Relaxed structures: InGaO3

In InGaO3, one O atom in 18 (next to 2 Ga) was replaced by F or As. All runs used one cell of 30 atoms, in which the atoms and the lattice relaxed.

F substituting for O (next to 2 Ga) in InGaO3 (Cm), 1 in 18, relaxed in PBE:
30
Lattice="-3.3205 -6.1651 0.0572 4.9468 -1.3101 6.4516 -4.9591 -1.3398 6.4549" pbc="T T T"
In 0.02 -1.446 1.083
In -1.663 -4.536 2.102
O -3.307 -5.885 2.214
O 0.008 -3.064 2.456
O -5.005 -4.354 4.328
O -1.643 -4.334 4.326
Ga -3.316 -2.801 4.444
O -1.679 -1.596 4.439
Ga -0.009 -2.796 4.454
O 1.67 -1.586 4.454
Ga -5.136 -6.019 5.159
Ga -1.52 -6.002 5.151
F -3.331 -6.015 6.147
O -6.634 -6.04 6.317
O -0.024 -5.973 6.317
O -3.312 -3.163 6.339
O -0.024 -2.958 6.355
O 3.311 -3.049 6.369
In -1.684 -2.798 7.534
In 1.644 -2.778 7.519
O -4.967 -7.211 8.633
O -1.679 -7.206 8.644
In -0.021 -5.873 8.555
In -3.321 -5.907 8.76
O -1.682 -4.403 8.912
O 1.623 -4.383 8.898
O -3.343 -5.67 10.886
Ga -1.625 -4.124 10.921
O -0.005 -2.911 10.931
Ga -3.336 -7.344 11.806

As substituting for O (next to 2 Ga) in InGaO3 (Cm), 1 in 18, relaxed in PBE (doubtful: the cells may differ in a second way, such as a distortion that only some of them made, so their differences needn't come from the stated change):
30
Lattice="-3.2624 -6.0081 0.074 5.105 -1.4259 6.6477 -5.0116 -1.2489 6.6111" pbc="T T T"
In 0.063 -1.476 1.086
O -3.277 -5.755 2.235
In -1.58 -4.465 2.213
O 0.08 -2.961 2.584
O -1.28 -4.274 4.384
O -5.091 -4.168 4.354
Ga -3.496 -2.633 4.402
Ga -0.112 -2.66 4.538
O -1.848 -1.563 4.531
O 1.835 -1.672 4.597
Ga -1.201 -5.921 5.303
Ga -5.204 -5.818 5.323
O -3.285 -3.4 6.405
O 0.258 -5.829 6.54
O -0.012 -2.603 6.484
O -6.651 -5.922 6.556
As -3.21 -5.411 6.55
O 3.481 -3.103 6.566
In 1.727 -2.864 7.606
In -1.649 -2.817 7.759
In 0.102 -5.904 8.79
O -1.544 -7.231 8.909
O -4.994 -7.128 8.956
In -3.242 -5.892 9.118
O 1.774 -4.419 9.105
O -1.5 -4.356 9.175
O -3.038 -5.662 11.195
Ga -1.58 -4.169 11.212
O 0.074 -2.93 11.294
Ga -3.137 -7.241 12.221
